Sr3Zn6Al3Si2Ge (C2)

This crystal was built from SrZn2AlSi (Imm2) by replacing 33.3% of the Si by Ge in an ordered pattern.

We optimised the atoms and lattice with plane-wave r2SCAN in VASP, keeping the symmetry. For comparison we relaxed it with PBEsol (GPAW) and the machine-learned potential SevenNet-l3i5.

Computing times, on virtual CPUs of a shared Intel Xeon server
Method | k-points | One run
r2SCAN (VASP) | 7×7×4 | not given
r2SCAN (GPAW) | 7×7×4 | 23 min on 8 CPUs
PBEsol (GPAW) | 7×7×4 | 8.6 min on 8 CPUs
SevenNet-l3i5 | n/a | 1.3 s on 1 CPU
One run is the wall time to compute the 15-atom cell from scratch, at fixed geometry with those k-points, plus any analysis of its bands, orbitals and charges, which differs between methods.

The density of states is a broadened average over interpolated bands, and can be 20% or more from the value at the Fermi level itself.

Property | r2SCAN | PBEsol | SevenNet-l3i5
Formation energy (eV/atom) | −0.377 | −0.347 | −0.341
Volume per atom (Å³) | 19.75 | 19.28 | 20.21
Bulk modulus (GPa) | n/a | n/a | 55
Density of states within 0.4 eV of E_F (states/eV per atom) | 0.21 | 0.23 | n/a

It has no band gap in r2SCAN.

At 0 K, SevenNet-l3i5 finds no imaginary vibration in a supercell of 60 atoms.

Monoclinic, C2 (No. 5), with a = 5.974 Å, b = 11.048 Å, c = 9.412 Å, β = 107.5°
Al 4c (0.166, 0.2507, 0.830), 2b (0, 0.7515, 1/2)
Ge 2a (0, 0.3899, 0)
Si 4c (0.332, 0.3899, 0.665)
Zn 4c (0.167, 0.1164, 0.334), 2a (0, 0.6206, 0), 4c (0.340, 0.2507, 0.172), 2b (0, 0.2523, 1/2)
Sr 2a (0, 0.0014, 0), 4c (0.167, 0.5009, 0.333)